Relaxed structures: YAgOS

In YAgOS, every Y atom was replaced by La or Lu. Each began in the structure of YAgOS, and the atoms and the lattice relaxed within its symmetry.

LaAgOS (I-4m2), held on the lattice of YAgOS, relaxed in PBE:
{"group": "I-4m2", "cell": {"a": 5.222, "c": 10.763}, "sites": [["Ag", "2a", 0, 0, 0], ["Ag", "2d", 0, 0.5, 0.75], ["La", "2b", 0, 0, 0.5], ["La", "2c", 0, 0.5, 0.25], ["O", "4f", 0, 0.5, 0.0282], ["S", "4e", 0, 0, 0.2369]]}
